Crystal record: CdSn5O6 (P4mm)

CdSn5O6 was modelled from MgSn5O6 (P4mm; itself made from SnO by substitution) by replacing Mg by Cd.

Method
PBE+D3(BJ): plane-wave DFT (VASP), gave the structure

Computing times, on virtual CPUs of a shared server
Method | k-points | One run
PBE+D3(BJ) (VASP) | 8×8×2 | 3 min on 2 CPUs
r2SCAN+D3(BJ) (VASP) | 8×8×2 | 6.7 min on 2 CPUs
One run is the wall time to compute the 12-atom cell from scratch, at fixed geometry with those k-points, plus any analysis of its bands, orbitals and charges, which differs between methods.

A machine-learned potential finds that this structure, once disturbed, distorts and gains at least 25 meV per atom.

Structure
data_CdSn5O6
_symmetry_space_group_name_H-M 'P4mm'
_symmetry_Int_Tables_number 99
_cell_length_a 3.889
_cell_length_b 3.889
_cell_length_c 13.979
_cell_angle_alpha 90
_cell_angle_beta 90
_cell_angle_gamma 90
loop_
_atom_site_label
_atom_site_fract_x
_atom_site_fract_y
_atom_site_fract_z
O1 0 0.5 0
O2 0 0.5 0.3344
O3 0 0.5 0.6693
Cd1 0.5 0.5 0.9259
Sn1 0 0 0.0746
Sn2 0.5 0.5 0.2482
Sn3 0 0 0.4124
Sn4 0.5 0.5 0.5833
Sn5 0 0 0.7482

Properties
Property | PBE+D3(BJ)
Band gap (eV) | 0.11
Formation energy (eV/atom) | −1.230
Volume per atom (Å³) | 17.61